Crystal record: Sc6ZnSnN8 (P-42m)

Sc6ZnSnN8 was derived from Sc6ZnGeN8 (P-42m; itself made from GaAl3N4 by substitution) by replacing Ge by Sn.

Structure relaxed by r2SCAN in the program VASP. Also run on that structure: the hybrid HSE06 (VASP). Relaxed separately: PBEsol (Quantum ESPRESSO).

Computing times, on virtual CPUs of a shared Intel Xeon server
Method | k-points | One run
r2SCAN (VASP) | 5×5×3 | not given
PBEsol (Quantum ESPRESSO) | 5×5×3 | 2.7 min on 8 CPUs
HSE06 (VASP) | 3×3×2 | not given
One run is the wall time to compute the 16-atom cell from scratch, at fixed geometry with those k-points, plus any analysis of its bands, orbitals and charges, which differs between methods.

data_Sc6ZnSnN8
_symmetry_space_group_name_H-M 'P-42m'
_symmetry_Int_Tables_number 111
_cell_length_a 4.878
_cell_length_b 4.878
_cell_length_c 9.648
_cell_angle_alpha 90
_cell_angle_beta 90
_cell_angle_gamma 90
loop_
_atom_site_label
_atom_site_fract_x
_atom_site_fract_y
_atom_site_fract_z
N1 0.2513 0.2513 0.1257
N2 0.2486 0.2486 0.6235
Sc1 0 0.5 0.2416
Sc2 0.5 0.5 0.5
Sc3 0.5 0.5 0
Zn1 0 0 0
Sn1 0 0 0.5

Sc has 4 N at 2.06 to 2.16 Å; Zn has 4 N at 2.12 Å; Sn has 4 N at 2.09 Å.

At 0 K, the machine-learned potential PET-OMat-S+D3(BJ) finds no imaginary vibration in a supercell of 64 atoms.

Band gap (eV): r2SCAN gives 1.98, HSE06 gives 2.71, PBEsol gives 1.60
Formation energy (eV/atom): r2SCAN gives −1.395, PBEsol gives −1.283
Volume per atom (Å³): r2SCAN gives 14.35, PBEsol gives 14.02
Harmonic-mean electron mass (m_e): r2SCAN gives 0.393

In r2SCAN the gap is indirect; the valence edge is mainly N p; the conduction edge is mainly Sc d, N s and Sn s. GLLB-SC in the program GPAW has no result, as it didn't converge within the allowed steps.